Crystal record: Ir2PtCu2Al3 (Cmm2)

The starting structure is that of IrCuAl2 (Cmme), with 1/4 of the Al replaced by Pt in one ordered arrangement.

Structure relaxed by PBEsol in a DFT program. Relaxed separately: the hybrid HSE06.

Computing times, on virtual CPUs of a shared AMD EPYC server
Method | k-points | One run
PBEsol | 8×8×6 | 68 s on 1 CPU
r2SCAN | 8×8×6 | 93 s on 2 CPUs
HSE12s | 7×7×5 | 94 s on 4 CPUs
HSE06 | 7×7×5 | 66 s on 4 CPUs
One run is the wall time to compute the 8-atom cell from scratch, at fixed geometry with those k-points, plus any analysis of its bands, orbitals and charges, which differs between methods.

The resistivity is only the part that phonons cause in a perfect, ordered crystal, by the Boltzmann equation with harmonic phonons and no thermal expansion. In tests, half of 74 compounds measured 1.1 to 2 times r2SCAN's value, or 1.2 to 2.1 times PBEsol's, in part from their defects. A quarter measured more, carbides often several times as much, and a few about a third less than was computed. Spin-orbit coupling is left out, and can matter with Ir or Pt: in tests with Ta, W, Re, Ir and Pt, leaving it out put the resistivity 4 to 36% low. The mean over directions is the inverse of the mean conductivity, and is near a polycrystal's value. HSE06 tends to make a metal's bands too wide and its moments too large, so a GGA is often nearer to measurement.

The crystal is orthorhombic (Cmm2). Its primitive cell in JSON:
{"lattice_angstrom": [[2.7435, -3.5837, 0.0], [2.7435, 3.5837, 0.0], [0.0, 0.0, 5.4741]], "species": ["Al", "Al", "Al", "Cu", "Cu", "Ir", "Ir", "Pt"], "fractional": [[0.0, 0.5, 0.4867], [0.5, 0.0, 0.4867], [0.0, 0.0, 0.7895], [0.0, 0.5, 0.9925], [0.5, 0.0, 0.9925], [0.5, 0.5, 0.7383], [0.0, 0.0, 0.2801], [0.5, 0.5, 0.2338]]}

Property | Method and value
Formation energy (eV/atom) | PBEsol gives −0.492, HSE06 gives −0.601
Volume per atom (Å³) | PBEsol gives 13.46, HSE06 gives 13.59
Resistivity from phonons at 300 K (mean over directions), in μΩ cm | PBEsol gives 18.9
Bulk modulus (GPa) | PBEsol gives 204

It has no band gap in PBEsol. It has none in HSE12s or HSE06 either.

At 0 K, PBEsol finds no imaginary vibration in a supercell of 144 atoms.